Ag2CdSiSe4 (Ama2)

Ag2CdSiSe4 was built from Cu2CdSiSe4 (I-4; itself made from CuGaSe2 by substitution) by replacing Cu by Ag, then rearranging the Ag and Cd atoms into a pattern of space group Ama2.

Method
PBEsol: plane-wave DFT (VASP), gave the structure
HSE06@PBE: hybrid DFT (GPAW), at the PBEsol geometry
MACE-MPA-0: machine-learned potential, relaxed for itself

Computing times, on virtual CPUs of a shared server
Method | k-points | One run
PBEsol (VASP) | 4×4×3 | not given
HSE06@PBE (GPAW) | 2×2×2 | 2.9 min on 4 CPUs
MACE-MPA-0 | n/a | under 1 s on 1 CPU
One run is the wall time to compute the 16-atom cell from scratch, at fixed geometry with those k-points, plus any analysis of its bands, orbitals and charges, which differs between methods.

Structure
The crystal is orthorhombic (Ama2). Its primitive cell in extended XYZ format, in Å:
16
Lattice="2.9668 2.9668 -5.6754 -2.9668 -2.9668 -5.6754 -5.9437 5.9437 0" pbc="T T T"
Si -3.027 5.888 -8.518
Si -2.916 0.056 -8.518
Ag -5.906 3.01 -8.499
Ag -0.038 2.934 -8.499
Ag 0 0 -11.283
Ag -2.972 2.972 -11.283
Cd -2.972 2.972 -5.749
Cd 0 0 -5.749
Se -1.583 4.65 -7.215
Se -1.678 -1.389 -7.215
Se -4.321 4.595 -9.836
Se -1.347 1.625 -4.115
Se -4.597 4.319 -4.115
Se -1.623 1.349 -9.836
Se -4.266 7.333 -7.215
Se -4.361 1.294 -7.215

Cd has 4 Se at 2.63 to 2.67 Å; Si has 4 Se at 2.25 to 2.35 Å; Ag has 4 Se at 2.56 to 2.68 Å.

Stability
At 0 K, MACE-MPA-0 finds a vibration that is very soft or unstable. In PBEsol another ordering, of space group C2, lies 7 meV/atom lower.

Properties
Method | Band gap (eV) | Formation energy (eV/atom) | Volume per atom (Å³)
PBEsol | 0.14 | −0.315 | 25.02
HSE06@PBE | 1.20 | n/a | n/a
MACE-MPA-0 | n/a | −0.376 | 26.61

The PBEsol gap is so narrow that the bands may be crossed or inverted.